Relaxed structures: IrBO3

In IrBO3, every Ir atom was replaced by Al or Ga. Each began in the structure of IrBO3, and the atoms and the lattice relaxed within its symmetry.

IrBO3 (R-3c), relaxed in HSE06 (VASP):
{"group": "R-3c", "cell": {"a": 4.678, "c": 14.551}, "sites": [["B", "6a", 0, 0, 0.25], ["Ir", "6b", 0, 0, 0], ["O", "18e", 0, 0.2932, 0.75]]}

IrBO3 (R-3c), relaxed in PBEsol (VASP):
{"group": "R-3c", "cell": {"a": 4.686, "c": 14.401}, "sites": [["B", "6a", 0, 0, 0.25], ["Ir", "6b", 0, 0, 0], ["O", "18e", 0, 0.2943, 0.75]]}

IrBO3 (R-3c), relaxed in LDA (Quantum ESPRESSO):
{"group": "R-3c", "cell": {"a": 4.656, "c": 14.155}, "sites": [["B", "6a", 0, 0, 0.25], ["Ir", "6b", 0, 0, 0], ["O", "18e", 0, 0.2942, 0.25]]}

AlBO3 (R-3c), relaxed in HSE06 (VASP):
{"group": "R-3c", "cell": {"a": 4.46, "c": 13.75}, "sites": [["Al", "6b", 0, 0, 0], ["B", "6a", 0, 0, 0.25], ["O", "18e", 0, 0.3085, 0.75]]}

AlBO3 (R-3c), relaxed in LDA (Quantum ESPRESSO):
{"group": "R-3c", "cell": {"a": 4.444, "c": 13.579}, "sites": [["Al", "6b", 0, 0, 0], ["B", "6a", 0, 0, 0.25], ["O", "18e", 0, 0.3092, 0.25]]}

GaBO3 (R-3c), relaxed in HSE06 (VASP):
{"group": "R-3c", "cell": {"a": 4.575, "c": 14.24}, "sites": [["B", "6a", 0, 0, 0.25], ["Ga", "6b", 0, 0, 0], ["O", "18e", 0, 0.3005, 0.25]]}

GaBO3 (R-3c), relaxed in LDA (Quantum ESPRESSO):
{"group": "R-3c", "cell": {"a": 4.552, "c": 13.986}, "sites": [["B", "6a", 0, 0, 0.25], ["Ga", "6b", 0, 0, 0], ["O", "18e", 0, 0.3016, 0.25]]}

GaBO3 (R-3c), held on the lattice of IrBO3, relaxed in HSE06 (VASP):
{"group": "R-3c", "cell": {"a": 4.678, "c": 14.55}, "sites": [["B", "6a", 0, 0, 0.25], ["Ga", "6b", 0, 0, 0], ["O", "18e", 0, 0.2968, 0.75]]}

GaBO3 (R-3c), held on the lattice of IrBO3, relaxed in PBEsol (VASP):
{"group": "R-3c", "cell": {"a": 4.686, "c": 14.401}, "sites": [["B", "6a", 0, 0, 0.25], ["Ga", "6b", 0, 0, 0], ["O", "18e", 0, 0.2976, 0.75]]}

GaBO3 (R-3c), held on the lattice of IrBO3, relaxed in r2SCAN (VASP):
{"group": "R-3c", "cell": {"a": 4.7, "c": 14.566}, "sites": [["B", "6a", 0, 0, 0.25], ["Ga", "6b", 0, 0, 0], ["O", "18e", 0, 0.2967, 0.25]]}

GaBO3 (R-3c), held on the lattice of IrBO3, relaxed in LDA (Quantum ESPRESSO):
{"group": "R-3c", "cell": {"a": 4.656, "c": 14.155}, "sites": [["B", "6a", 0, 0, 0.25], ["Ga", "6b", 0, 0, 0], ["O", "18e", 0, 0.2976, 0.25]]}
